Relaxed structures from a DFT study of interstitial Cr in GeSi (F-43m)

They can include metastable forms and reference structures, such as a clean host or a free molecule. Learned potentials proposed many of the starting structures, and made any amorphous part.

A periodic cell (CrGe64Si64, atomic moments summing to 3.3 μB), relaxed in r2SCAN:
129
Lattice="-11.0936 0 11.0936 0 11.0936 11.0936 -11.0936 11.0936 0" pbc="T T T"
Ge -0.038 0.042 0.037
Ge -2.78 2.78 0.003
Ge -5.53 5.536 0.018
Ge -8.334 8.315 0.061
Ge -2.776 0.001 2.773
Ge -5.546 2.779 2.77
Ge -0.002 2.774 2.772
Ge -8.322 5.546 2.777
Ge -2.776 5.547 2.772
Ge -11.096 8.318 2.777
Ge -5.548 8.321 2.778
Si -4.165 4.167 4.163
Si -6.935 6.935 4.161
Si -9.706 9.708 4.158
Si -12.479 12.48 4.161
Ge -5.515 0.038 5.514
Ge -8.325 2.778 5.549
Ge -2.776 2.773 5.544
Ge -0.035 5.514 5.513
Ge -11.096 5.551 5.546
Ge -13.863 8.319 5.544
Ge -8.32 8.321 5.548
Ge -2.775 8.324 5.548
Ge -11.092 11.092 5.548
Ge -5.549 11.097 5.547
Ge -8.319 13.867 5.549
Ge -5.55 5.549 5.553
Si -6.935 4.16 6.937
Si -9.707 6.936 6.934
Si -4.158 6.937 6.935
Si -12.482 9.709 6.935
Si -6.934 9.71 6.934
Si -15.247 12.492 6.944
Si -9.707 12.484 6.934
Si -12.49 15.248 6.941
Ge -8.327 0.009 8.317
Ge -11.093 2.778 8.317
Ge -13.865 5.546 8.319
Ge -8.32 5.548 8.321
Ge -2.774 5.549 8.324
Ge -16.566 8.314 8.312
Ge -11.092 8.32 8.321
Ge -5.547 8.322 8.32
Ge -0.01 8.323 8.323
Ge -13.864 11.098 8.324
Ge -8.32 11.094 8.321
Ge -2.775 11.095 8.32
Ge -16.64 13.87 8.326
Ge -11.093 13.867 8.321
Ge -5.544 13.865 8.323
Ge -8.328 16.584 8.316
Si -9.704 4.16 9.706
Si -12.48 6.935 9.706
Si -6.934 6.937 9.707
Si -15.241 9.72 9.713
Si -9.707 9.71 9.707
Si -4.159 9.709 9.706
Si -18.021 12.477 9.712
Si -12.481 12.488 9.705
Si -6.934 12.482 9.707
Si -9.716 15.246 9.716
Si -15.252 15.257 9.711
Si -12.48 18.024 9.718
Ge -11.088 5.549 11.092
Ge -5.546 5.549 11.095
Ge -13.862 8.321 11.093
Ge -8.32 8.321 11.094
Ge -2.777 8.319 11.095
Ge -16.634 11.093 11.1
Ge -11.094 11.097 11.092
Ge -5.548 11.09 11.093
Ge -19.409 13.869 11.093
Ge -13.866 13.867 11.095
Ge -8.319 13.865 11.096
Ge -11.096 16.632 11.1
Si -12.478 4.167 12.477
Si -15.248 6.947 12.485
Si -9.706 6.937 12.483
Si -18.023 9.716 12.488
Si -12.479 9.711 12.478
Si -6.935 9.709 12.482
Si -20.789 12.492 12.488
Si -15.25 12.485 12.483
Si -9.707 12.483 12.479
Si -4.165 12.482 12.478
Si -18.023 15.257 12.482
Si -12.483 15.254 12.484
Si -6.942 15.257 12.484
Si -15.252 18.029 12.483
Si -9.723 18.02 12.493
Si -12.489 20.795 12.489
Ge -8.317 5.548 13.867
Ge -11.093 8.324 13.866
Ge -5.546 8.32 13.865
Ge -19.41 11.095 13.87
Ge -13.867 11.09 13.868
Ge -8.322 11.094 13.867
Ge -16.639 13.867 13.869
Ge -11.09 13.868 13.868
Ge -13.866 16.641 13.868
Si -12.492 6.945 15.244
Si -6.943 12.496 15.245
Si -20.794 15.248 15.246
Si -15.248 20.796 15.248
Si -15.257 9.711 15.256
Si -9.711 9.715 15.257
Si -18.028 12.487 15.253
Si -12.483 12.487 15.251
Si -15.249 15.255 15.252
Si -9.711 15.261 15.257
Si -18.015 18.023 15.254
Si -12.482 18.036 15.252
Ge -8.32 8.32 16.627
Ge -11.098 11.097 16.637
Ge -13.866 13.868 16.644
Ge -16.633 16.632 16.64
Si -12.478 9.716 18.025
Si -15.255 12.483 18.028
Si -9.715 12.482 18.021
Si -18.017 15.246 18.021
Si -12.478 15.26 18.025
Si -20.842 17.967 17.987
Si -15.237 18.019 18.01
Si -17.949 20.839 17.987
Cr -19.395 19.412 19.431
Si -12.492 12.498 20.793
Si -15.251 15.258 20.794
Si -17.997 18.005 20.821
Si -20.847 20.848 20.876

A periodic cell (CrGe64Si64, charge -1, atomic moments summing to 3 μB), relaxed in r2SCAN:
129
Lattice="-11.0936 0 11.0936 0 11.0936 11.0936 -11.0936 11.0936 0" pbc="T T T"
Ge -0.032 0.038 0.032
Ge -2.782 2.783 0.001
Ge -5.54 5.542 0.01
Ge -8.341 8.31 0.037
Ge -2.774 0 2.774
Ge -5.55 2.783 2.769
Ge -5.551 8.323 2.774
Si -4.163 4.169 4.162
Si -6.939 6.934 4.157
Si -9.709 9.709 4.155
Si -12.479 12.486 4.162
Ge -5.515 0.04 5.514
Ge -2.768 2.782 5.547
Ge -0.011 5.542 5.537
Ge -8.322 8.32 5.545
Ge -11.095 11.09 5.546
Ge -8.32 13.867 5.547
Ge -5.553 5.546 5.552
Ge -2.777 8.323 5.551
Si -6.939 4.156 6.937
Si -9.71 6.936 6.932
Si -4.16 6.933 6.938
Si -12.486 9.709 6.933
Si -6.936 9.71 6.933
Si -15.244 12.498 6.941
Si -9.71 12.484 6.933
Si -12.481 15.263 6.942
Ge -8.322 5.548 8.32
Ge -16.598 8.314 8.305
Ge -11.095 8.321 8.32
Ge -5.548 8.32 8.322
Ge -0.043 8.312 8.34
Ge -13.868 11.095 8.324
Ge -8.322 11.093 8.32
Ge -2.776 11.095 8.319
Ge -16.643 13.866 8.329
Ge -11.096 13.867 8.321
Ge -5.548 13.867 8.32
Ge -13.867 16.639 8.329
Ge -8.322 16.568 8.323
Si -9.705 4.156 9.704
Si -12.485 6.935 9.703
Si -6.934 6.936 9.709
Si -15.254 9.712 9.702
Si -9.709 9.711 9.707
Si -4.158 9.707 9.709
Si -18.027 12.466 9.705
Si -12.483 12.487 9.702
Si -6.934 12.484 9.707
Si -9.719 15.245 9.714
Si -15.257 15.256 9.712
Si -12.487 18.021 9.727
Ge -11.09 5.547 11.089
Ge -13.867 8.323 11.091
Ge -8.321 8.32 11.095
Ge -16.641 11.084 11.095
Ge -11.096 11.099 11.093
Ge -5.548 11.09 11.095
Ge -19.406 13.865 11.091
Ge -13.871 13.862 11.094
Ge -8.323 13.867 11.094
Ge -16.638 16.642 11.098
Ge -11.101 16.624 11.1
Ge -13.87 19.407 11.099
Si -12.48 4.169 12.479
Si -15.251 6.947 12.483
Si -9.705 6.934 12.484
Si -18.035 9.707 12.477
Si -12.479 9.708 12.477
Si -6.935 9.708 12.486
Si -20.794 12.498 12.489
Si -15.257 12.479 12.48
Si -9.707 12.484 12.479
Si -4.164 12.486 12.48
Si -18.023 15.257 12.478
Si -12.486 15.251 12.483
Si -6.944 15.261 12.479
Si -15.253 18.036 12.485
Si -9.73 18.023 12.484
Si -12.488 20.799 12.485
Ge -11.094 2.782 13.873
Ge -13.868 5.554 13.867
Ge -11.092 8.322 13.867
Ge -19.412 11.094 13.864
Ge -13.869 11.087 13.867
Ge -8.326 11.094 13.87
Ge -16.642 13.864 13.867
Ge -11.096 13.862 13.868
Ge -19.406 16.64 13.869
Ge -13.868 16.638 13.867
Ge -8.331 16.64 13.865
Ge -16.639 19.408 13.867
Ge -11.099 19.409 13.868
Si -6.944 12.498 15.245
Si -12.486 18.038 15.249
Si -15.249 20.799 15.248
Si -12.487 6.947 15.252
Si -15.259 9.708 15.257
Si -9.702 9.707 15.26
Si -18.033 12.485 15.252
Si -12.483 12.479 15.255
Si -20.793 15.261 15.255
Si -15.251 15.252 15.251
Si -9.714 15.257 15.255
Si -18.008 18.022 15.252
Ge -8.299 8.312 16.611
Ge -16.643 11.098 16.64
Ge -11.097 11.085 16.642
Ge -13.868 13.863 16.642
Ge -8.332 13.864 16.644
Ge -16.636 16.625 16.637
Ge -11.099 16.643 16.636
Ge -13.867 19.408 16.637
Si -12.483 9.712 18.033
Si -15.257 12.485 18.031
Si -9.708 12.464 18.032
Si -18.021 15.246 18.02
Si -12.481 15.258 18.022
Si -20.82 17.992 18.021
Si -15.25 18.024 18.009
Si -17.952 20.835 17.961
Ge -11.094 13.867 19.407
Ge -13.87 16.64 19.406
Cr -19.41 19.422 19.414
Ge -19.412 22.161 19.416
Si -12.492 12.498 20.794
Si -15.257 15.262 20.792
Si -18.015 17.999 20.808
Si -20.874 20.83 20.868

A periodic cell (CrGe64Si64, charge +1, atomic moments summing to 3.8 μB), relaxed in r2SCAN:
129
Lattice="-11.0936 0 11.0936 0 11.0936 11.0936 -11.0936 11.0936 0" pbc="T T T"
Ge -0.046 0.046 0.046
Ge -2.775 2.775 0.002
Ge -5.502 5.503 0.045
Ge -8.32 8.321 0.041
Ge -2.774 0.005 2.774
Ge -5.546 2.775 2.773
Ge -0.002 2.776 2.774
Ge -8.319 5.548 2.781
Ge -2.774 5.546 2.774
Ge -11.094 8.322 2.781
Ge -5.547 8.32 2.782
Ge -8.321 11.095 2.78
Si -4.16 4.16 4.159
Si -6.934 6.934 4.166
Si -9.706 9.707 4.164
Si -12.48 12.482 4.16
Ge -5.501 0.046 5.501
Ge -8.319 2.782 5.546
Ge -2.774 2.775 5.545
Ge -11.093 5.549 5.548
Ge -5.545 5.546 5.545
Ge -0.044 5.504 5.503
Ge -13.861 8.322 5.547
Ge -2.782 8.32 5.547
Ge -11.096 11.095 5.545
Ge -5.548 11.095 5.547
Ge -8.321 13.86 5.547
Ge -8.321 8.322 5.55
Si -6.934 4.166 6.934
Si -9.707 6.934 6.933
Si -4.166 6.935 6.934
Si -12.476 9.707 6.934
Si -6.934 9.709 6.933
Si -15.243 12.492 6.945
Si -9.708 12.476 6.933
Si -12.49 15.243 6.945
Ge -8.321 0.04 8.32
Ge -11.094 2.781 8.321
Ge -5.547 2.782 8.319
Ge -13.859 5.548 8.322
Ge -2.781 5.547 8.318
Ge -8.321 5.551 8.32
Ge -16.6 8.321 8.321
Ge -11.091 8.322 8.32
Ge -5.551 8.322 8.32
Ge -0.04 8.321 8.32
Ge -13.861 11.094 8.32
Ge -8.321 11.093 8.32
Ge -2.78 11.095 8.321
Ge -11.094 13.86 8.32
Ge -5.547 13.86 8.32
Ge -8.32 16.6 8.321
Si -9.707 4.165 9.706
Si -12.475 6.935 9.707
Si -6.934 6.934 9.707
Si -15.244 9.719 9.719
Si -9.708 9.709 9.707
Si -4.164 9.707 9.706
Si -18.017 12.492 9.716
Si -12.482 12.481 9.711
Si -6.933 12.475 9.707
Si -9.718 15.244 9.719
Si -15.254 15.255 9.71
Si -12.492 18.017 9.716
Ge -8.322 2.781 11.094
Ge -11.095 5.546 11.096
Ge -5.548 5.549 11.092
Ge -13.86 8.32 11.094
Ge -8.321 8.322 11.09
Ge -2.78 8.322 11.094
Ge -16.638 11.1 11.097
Ge -11.094 11.095 11.093
Ge -5.545 11.095 11.096
Ge -13.868 13.87 11.094
Ge -8.32 13.86 11.094
Ge -11.097 16.641 11.096
Si -12.481 4.16 12.48
Si -15.243 6.946 12.491
Si -9.707 6.935 12.475
Si -18.015 9.718 12.491
Si -12.48 9.712 12.48
Si -6.935 9.707 12.476
Si -20.79 12.492 12.491
Si -15.251 12.484 12.482
Si -9.711 12.481 12.481
Si -4.161 12.482 12.48
Si -6.946 15.243 12.49
Si -18.024 15.255 12.479
Si -12.482 15.254 12.482
Si -15.254 18.024 12.479
Si -9.717 18.017 12.491
Si -12.492 20.79 12.492
Ge -8.323 5.547 13.859
Ge -11.095 8.32 13.86
Ge -5.547 8.322 13.86
Ge -13.868 11.095 13.867
Ge -8.32 11.095 13.86
Ge -16.64 13.869 13.866
Ge -11.095 13.869 13.867
Ge -13.868 16.642 13.867
Si -12.491 6.946 15.243
Si -9.719 9.719 15.243
Si -6.945 12.492 15.243
Si -20.789 15.243 15.244
Si -18.018 18.017 15.242
Si -15.242 20.789 15.242
Si -15.254 9.711 15.254
Si -18.023 12.481 15.252
Si -12.483 12.484 15.251
Si -15.252 15.253 15.252
Si -9.711 15.255 15.254
Si -12.48 18.024 15.254
Ge -8.321 8.322 16.6
Ge -11.098 11.099 16.637
Ge -13.867 13.869 16.64
Ge -16.638 16.64 16.637
Si -12.491 9.718 18.015
Si -15.253 12.481 18.023
Si -9.718 12.492 18.016
Si -18.016 15.244 18.016
Si -12.48 15.255 18.024
Si -20.856 17.971 17.972
Si -15.243 18.016 18.017
Si -17.969 20.859 17.968
Cr -19.409 19.421 19.414
Si -12.492 12.492 20.79
Si -15.244 15.243 20.788
Si -17.97 17.969 20.858
Si -20.859 20.858 20.859

A periodic cell (CrGe64Si64, atomic moments summing to 3.5 μB), relaxed in r2SCAN:
129
Lattice="-11.0936 0 11.0936 0 11.0936 11.0936 -11.0936 11.0936 0" pbc="T T T"
Ge -0.038 0.04 0.04
Ge -2.772 2.774 0.005
Ge -5.506 5.51 0.042
Ge -8.323 8.327 0.044
Ge -2.772 0.004 2.773
Ge -5.541 2.774 2.774
Ge -0.004 2.773 2.771
Ge -8.32 5.549 2.777
Ge -2.773 5.543 2.774
Ge -11.095 8.322 2.781
Ge -5.546 8.325 2.777
Ge -8.319 11.097 2.779
Si -4.163 4.165 4.165
Si -6.934 6.937 4.161
Si -9.704 9.707 4.161
Si -12.477 12.478 4.162
Ge -5.505 0.043 5.506
Ge -8.324 2.779 5.546
Ge -2.774 2.773 5.544
Ge -0.039 5.51 5.509
Ge -11.091 5.55 5.549
Ge -13.86 8.322 5.548
Ge -8.319 8.323 5.55
Ge -11.092 11.093 5.549
Ge -8.322 13.865 5.548
Ge -5.55 5.552 5.551
Si -6.936 4.16 6.935
Si -9.705 6.935 6.936
Si -4.159 6.937 6.935
Si -12.477 9.707 6.937
Si -6.932 9.708 6.934
Si -15.245 12.492 6.946
Si -9.706 12.479 6.935
Si -12.492 15.245 6.943
Ge -8.319 0.042 8.324
Ge -11.096 2.779 8.319
Ge -5.548 2.781 8.325
Ge -13.862 5.55 8.322
Ge -8.32 5.549 8.321
Ge -2.777 5.549 8.323
Ge -16.604 8.329 8.323
Ge -11.091 8.323 8.322
Ge -5.548 8.322 8.32
Ge -0.04 8.322 8.326
Ge -13.862 11.097 8.323
Ge -8.32 11.093 8.321
Ge -11.095 13.866 8.321
Ge -5.546 13.864 8.323
Ge -8.325 16.607 8.323
Si -9.705 4.16 9.704
Si -12.478 6.937 9.707
Si -6.934 6.935 9.706
Si -15.247 9.719 9.718
Si -9.707 9.71 9.709
Si -4.16 9.707 9.704
Si -18.016 12.487 9.718
Si -12.478 12.482 9.708
Si -6.935 12.479 9.707
Si -9.717 15.248 9.718
Si -15.251 15.254 9.709
Si -12.488 18.018 9.719
Ge -8.317 2.782 11.095
Ge -5.547 5.549 11.093
Ge -11.09 5.551 11.091
Ge -13.862 8.325 11.096
Ge -8.321 8.322 11.093
Ge -2.78 8.322 11.096
Ge -16.634 11.104 11.103
Ge -11.095 11.097 11.095
Ge -5.548 11.092 11.092
Ge -13.865 13.869 11.095
Ge -8.32 13.866 11.096
Ge -11.101 16.637 11.101
Si -12.475 4.164 12.476
Si -15.242 6.945 12.491
Si -9.706 6.937 12.481
Si -18.016 9.719 12.487
Si -12.478 9.709 12.481
Si -6.936 9.708 12.48
Si -20.787 12.491 12.488
Si -15.246 12.484 12.487
Si -9.708 12.481 12.479
Si -4.161 12.477 12.477
Si -12.48 15.249 12.486
Si -6.94 15.245 12.492
Si -18.023 15.256 12.482
Si -15.254 18.023 12.48
Si -9.717 18.017 12.489
Si -12.489 20.79 12.49
Ge -8.319 5.55 13.863
Ge -11.094 8.326 13.866
Ge -5.546 8.323 13.861
Ge -13.864 11.094 13.87
Ge -8.322 11.098 13.864
Ge -16.64 13.869 13.87
Ge -11.091 13.867 13.869
Ge -13.867 16.64 13.868
Si -12.489 6.944 15.243
Si -9.713 9.717 15.25
Si -6.942 12.492 15.243
Si -20.791 15.244 15.241
Si -18.017 18.02 15.247
Si -15.242 20.79 15.243
Si -15.252 9.708 15.254
Si -18.025 12.482 15.256
Si -12.482 12.485 15.251
Si -15.25 15.251 15.255
Si -9.707 15.256 15.252
Si -12.48 18.021 15.255
Ge -13.869 8.325 16.64
Ge -8.319 8.323 16.608
Ge -16.64 11.095 16.64
Ge -11.099 11.1 16.637
Ge -13.867 13.868 16.645
Ge -16.639 16.639 16.638
Si -12.484 9.716 18.02
Si -15.256 12.48 18.025
Si -9.715 12.486 18.019
Si -18.019 15.247 18.021
Si -12.479 15.257 18.025
Si -20.853 17.977 17.978
Si -15.247 18.019 18.019
Si -17.973 20.857 17.977
Ge -13.87 11.098 19.413
Cr -19.406 19.416 19.421
Si -12.488 12.49 20.791
Si -15.242 15.245 20.793
Si -17.974 17.976 20.859
Si -20.849 20.849 20.852

A periodic cell (CrGe64Si64, charge -1, atomic moments summing to 3.2 μB), relaxed in r2SCAN:
129
Lattice="-11.0936 0 11.0936 0 11.0936 11.0936 -11.0936 11.0936 0" pbc="T T T"
Ge -0.035 0.034 0.035
Ge -2.773 2.773 0.001
Ge -5.513 5.513 0.036
Ge -8.327 8.322 0.042
Ge -2.774 0.001 2.773
Ge -5.545 2.776 2.775
Ge -0.004 2.775 2.772
Ge -8.325 5.547 2.778
Ge -2.775 5.543 2.774
Ge -11.096 8.321 2.78
Ge -5.549 8.324 2.774
Ge -8.32 11.097 2.776
Si -4.164 4.164 4.165
Si -6.934 6.934 4.159
Si -9.706 9.708 4.16
Si -12.48 12.478 4.16
Ge -5.508 0.041 5.507
Ge -2.776 2.776 5.545
Ge -11.093 5.548 5.548
Ge -0.035 5.513 5.513
Ge -13.862 8.322 5.547
Ge -8.321 8.322 5.547
Ge -2.776 8.324 5.548
Ge -11.096 11.092 5.548
Ge -5.548 11.094 5.545
Ge -8.325 13.867 5.549
Ge -5.553 5.551 5.551
Si -6.936 4.155 6.933
Si -9.706 6.933 6.933
Si -4.16 6.935 6.933
Si -12.481 9.708 6.937
Si -6.934 9.707 6.932
Si -15.246 12.491 6.942
Si -9.71 12.478 6.934
Si -12.491 15.247 6.941
Ge -8.322 0.034 8.321
Ge -11.095 2.777 8.316
Ge -5.548 2.777 8.325
Ge -13.865 5.55 8.319
Ge -8.322 5.546 8.321
Ge -2.781 5.548 8.324
Ge -16.61 8.328 8.323
Ge -11.093 8.322 8.322
Ge -5.55 8.321 8.32
Ge -0.042 8.322 8.325
Ge -13.866 11.098 8.324
Ge -8.322 11.094 8.32
Ge -2.779 11.096 8.318
Ge -11.097 13.867 8.321
Ge -5.55 13.866 8.323
Ge -8.33 16.606 8.329
Si -9.706 4.156 9.706
Si -12.482 6.936 9.707
Si -6.935 6.933 9.705
Si -15.252 9.718 9.715
Si -9.709 9.709 9.708
Si -4.161 9.707 9.704
Si -18.019 12.481 9.713
Si -12.478 12.48 9.707
Si -6.936 12.479 9.709
Si -9.721 15.248 9.719
Si -15.253 15.252 9.708
Si -12.488 18.016 9.716
Ge -8.317 2.777 11.095
Ge -5.549 5.548 11.092
Ge -11.091 5.551 11.089
Ge -13.869 8.325 11.094
Ge -8.323 8.322 11.093
Ge -2.783 8.32 11.094
Ge -16.638 11.1 11.1
Ge -11.098 11.095 11.096
Ge -5.549 11.094 11.094
Ge -13.868 13.866 11.093
Ge -8.324 13.867 11.096
Ge -11.103 16.638 11.102
Si -12.477 4.163 12.475
Si -15.246 6.941 12.488
Si -9.709 6.936 12.481
Si -18.02 9.714 12.482
Si -12.48 9.706 12.479
Si -6.937 9.709 12.48
Si -20.792 12.489 12.486
Si -15.251 12.482 12.483
Si -9.709 12.479 12.478
Si -4.161 12.479 12.479
Si -12.483 15.247 12.483
Si -6.942 15.245 12.491
Si -18.024 15.255 12.481
Si -15.255 18.02 12.48
Si -9.718 18.016 12.487
Si -12.489 20.788 12.487
Ge -8.32 5.551 13.865
Ge -11.096 8.325 13.868
Ge -5.549 8.322 13.861
Ge -13.869 11.092 13.867
Ge -8.326 11.097 13.866
Ge -16.644 13.866 13.869
Ge -11.095 13.864 13.868
Ge -13.87 16.638 13.869
Si -12.489 6.94 15.245
Si -6.943 12.491 15.245
Si -20.794 15.246 15.242
Si -15.244 20.789 15.243
Si -15.254 9.704 15.253
Si -9.716 9.717 15.252
Si -18.028 12.48 15.257
Si -12.486 12.482 15.25
Si -15.256 15.251 15.254
Si -9.71 15.252 15.252
Si -18.02 18.022 15.251
Si -12.48 18.02 15.253
Ge -8.324 8.329 16.61
Ge -11.101 11.101 16.636
Ge -13.871 13.867 16.643
Ge -8.327 13.871 16.64
Ge -16.641 16.64 16.642
Si -12.483 9.715 18.019
Si -15.259 12.479 18.026
Si -9.714 12.481 18.018
Si -18.023 15.249 18.022
Si -12.481 15.254 18.023
Si -20.853 17.977 17.981
Si -15.25 18.022 18.02
Si -17.972 20.854 17.972
Cr -19.408 19.421 19.413
Si -12.486 12.487 20.79
Si -15.243 15.245 20.793
Si -20.849 20.839 20.848
Si -17.981 17.975 20.854

A periodic cell (CrGe27Si27, charge -1, atomic moments summing to 2.9 μB), relaxed in r2SCAN:
55
Lattice="-8.3202 0 8.3202 0 8.3202 8.3202 -8.3202 8.3202 0" pbc="T T T"
Ge -2.747 2.718 0.037
Ge -8.314 8.315 0.017
Cr -6.897 6.81 1.419
Ge -2.783 5.522 2.775
Ge -11.084 8.305 2.8
Ge -5.522 8.338 2.816
Ge -8.322 11.079 2.803
Si -4.162 4.143 4.165
Si -6.967 6.909 4.186
Si -9.707 9.702 4.186
Ge -5.548 5.522 5.549
Ge -8.285 2.723 5.575
Ge -11.077 5.515 5.561
Ge -13.849 8.302 5.568
Ge -8.326 8.306 5.567
Ge -2.759 8.27 5.57
Ge -5.553 11.045 5.557
Ge -11.088 11.086 5.564
Ge -8.307 13.843 5.576
Si -12.464 9.699 6.944
Si -6.92 4.144 6.951
Si -9.706 6.919 6.951
Si -4.158 6.899 6.955
Si -6.938 9.693 6.965
Si -9.694 12.466 6.961
Ge -8.314 5.522 8.333
Ge -11.096 8.299 8.336
Ge -5.536 8.297 8.337
Ge -13.846 11.075 8.331
Ge -11.075 13.843 8.35
Ge -8.291 11.104 8.365
Si -9.699 4.145 9.723
Si -12.484 6.898 9.684
Si -6.924 6.915 9.726
Si -15.242 9.742 9.729
Si -9.689 9.688 9.713
Si -4.165 9.693 9.737
Si -12.468 12.464 9.729
Si -6.927 12.58 9.714
Si -9.708 15.227 9.759
Ge -8.314 8.295 11.114
Ge -11.093 11.045 11.097
Ge -5.57 11.108 11.076
Ge -13.853 13.844 11.119
Ge -8.427 13.78 11.224
Si -9.699 6.898 12.49
Si -12.457 9.685 12.514
Si -6.909 9.69 12.482
Si -9.736 12.397 12.545
Si -15.244 12.465 12.504
Si -12.464 15.239 12.506
Si -12.411 12.393 15.221
Si -9.692 9.679 15.268
Si -15.206 15.218 15.264
Ge -13.745 13.758 16.531

A periodic cell (CrGe27Si27, charge +2, net moment 4 μB), relaxed in HSE06:
55
Lattice="-8.3202 0 8.3202 0 8.3202 8.3202 -8.3202 8.3202 0" pbc="T T T"
Ge -2.739 2.74 0.041
Ge -5.558 5.553 0.035
Ge -0.053 0.069 0.056
Ge -2.721 0.068 2.725
Ge -0.036 2.744 2.74
Ge -5.543 2.787 2.776
Ge -8.319 5.546 2.779
Ge -2.777 5.541 2.78
Ge -5.553 8.296 2.78
Si -4.161 4.165 4.164
Si -6.933 6.917 4.166
Si -9.696 9.708 4.194
Ge -5.55 0.076 5.548
Ge -2.772 2.786 5.544
Ge -11.067 5.551 5.54
Ge -8.319 8.296 5.546
Ge -8.325 2.786 5.555
Ge -5.548 5.535 5.55
Ge -0.031 5.556 5.562
Ge -2.777 8.296 5.555
Ge -5.547 11.012 5.551
Si -6.936 4.164 6.936
Si -4.164 6.917 6.933
Si -9.709 6.939 6.951
Si -12.462 9.727 6.954
Si -6.952 9.673 6.954
Si -9.708 12.461 6.955
Ge -5.553 2.786 8.323
Ge -8.32 5.541 8.319
Ge -2.776 5.547 8.321
Ge -11.093 8.323 8.326
Ge -5.543 8.296 8.32
Ge -8.322 11.075 8.326
Si -9.708 4.179 9.709
Si -12.466 6.939 9.712
Si -6.953 6.94 9.707
Si -15.223 9.707 9.72
Si -9.71 9.704 9.708
Si -4.193 9.706 9.702
Si -12.465 12.461 9.708
Si -6.952 12.462 9.711
Si -9.707 15.233 9.71
Ge -5.537 5.558 11.064
Ge -8.325 8.325 11.092
Ge -11.094 11.076 11.095
Si -12.413 15.327 12.417
Si -9.708 6.94 12.467
Si -12.464 9.673 12.466
Si -6.957 9.729 12.463
Si -15.286 12.399 12.451
Si -9.709 12.462 12.465
Cr -13.872 13.94 13.867
Si -9.718 9.707 15.226
Si -12.449 12.399 15.292
Si -15.321 15.328 15.325

A periodic cell (CrGe27Si27, charge +1, net moment 5 μB), relaxed in HSE06:
55
Lattice="-8.3202 0 8.3202 0 8.3202 8.3202 -8.3202 8.3202 0" pbc="T T T"
Ge -0.039 0.036 0.041
Ge -2.732 2.728 0.046
Ge -5.546 5.541 0.044
Ge -2.738 0.036 2.738
Ge -0.043 2.729 2.735
Ge -5.546 2.775 2.779
Ge -8.319 5.543 2.781
Ge -2.78 5.542 2.782
Ge -5.55 8.309 2.782
Si -4.163 4.163 4.166
Si -6.933 6.93 4.166
Si -9.707 9.708 4.182
Ge -5.549 0.044 5.55
Ge -2.776 2.775 5.549
Ge -0.038 5.542 5.547
Ge -8.317 8.309 5.548
Ge -8.32 2.775 5.551
Ge -11.058 5.541 5.553
Ge -5.548 5.54 5.55
Ge -2.78 8.309 5.551
Ge -5.548 11.049 5.551
Si -6.933 4.163 6.934
Si -9.702 6.947 6.948
Si -4.162 6.93 6.935
Si -12.468 9.72 6.949
Si -6.946 9.699 6.947
Si -9.712 12.473 6.947
Ge -5.549 2.774 8.32
Ge -8.317 5.541 8.317
Ge -2.777 5.542 8.32
Ge -11.092 8.32 8.326
Ge -5.546 8.31 8.317
Ge -8.324 11.086 8.326
Si -9.708 4.183 9.71
Si -12.47 6.947 9.718
Si -6.947 6.948 9.7
Si -15.235 9.708 9.711
Si -9.708 9.71 9.71
Si -4.181 9.708 9.709
Si -12.471 12.472 9.703
Si -6.947 12.472 9.717
Si -9.708 15.238 9.71
Ge -5.551 5.542 11.056
Ge -8.324 8.32 11.094
Ge -11.093 11.086 11.093
Si -15.309 12.422 12.426
Si -12.427 15.315 12.426
Si -9.716 6.948 12.471
Si -12.471 9.7 12.472
Si -6.948 9.721 12.47
Si -9.704 12.472 12.473
Cr -13.869 13.889 13.87
Si -9.71 9.707 15.237
Si -12.427 12.422 15.314
Si -15.31 15.316 15.314

A periodic cell (CrGe27Si27, net moment 4 μB), relaxed in HSE06:
55
Lattice="-8.3202 0 8.3202 0 8.3202 8.3202 -8.3202 8.3202 0" pbc="T T T"
Ge -0.043 0.043 0.04
Ge -2.758 2.746 0.02
Ge -5.571 5.52 0.058
Ge -2.745 0.041 2.741
Ge -0.041 2.739 2.737
Ge -2.778 5.546 2.784
Ge -5.546 8.313 2.781
Si -4.166 4.162 4.164
Si -6.938 6.935 4.159
Si -9.709 9.713 4.184
Ge -11.034 5.516 5.532
Ge -5.551 5.545 5.548
Ge -5.558 11.049 5.542
Ge -5.552 0.009 5.55
Ge -8.316 8.313 5.551
Ge -2.776 8.31 5.551
Ge -11.096 11.097 5.554
Ge -8.341 13.855 5.563
Si -6.933 4.162 6.932
Si -9.704 6.939 6.936
Si -4.16 6.932 6.937
Si -12.474 9.71 6.943
Si -6.941 9.707 6.946
Si -9.711 12.476 6.958
Ge -8.313 5.547 8.319
Ge -11.095 8.307 8.322
Ge -5.547 8.311 8.322
Ge -13.863 11.096 8.321
Ge -8.322 11.08 8.329
Ge -11.092 13.864 8.325
Si -9.716 4.183 9.701
Si -12.481 6.938 9.712
Si -6.936 6.943 9.711
Si -15.235 9.714 9.71
Si -9.713 9.707 9.704
Si -4.187 9.722 9.71
Si -12.457 12.474 9.705
Si -6.959 12.481 9.719
Si -9.71 15.25 9.714
Ge -8.326 8.319 11.093
Ge -11.087 11.078 11.095
Ge -5.561 11.096 11.1
Ge -13.856 13.852 11.07
Ge -8.324 13.861 11.095
Si -15.304 12.439 12.43
Si -12.405 15.3 12.433
Si -9.706 6.941 12.483
Si -12.471 9.706 12.476
Si -6.942 9.711 12.475
Si -9.699 12.479 12.459
Ge -8.318 11.096 13.858
Cr -13.855 13.867 13.886
Si -9.71 9.723 15.231
Si -12.449 12.457 15.288
Si -15.309 15.31 15.335
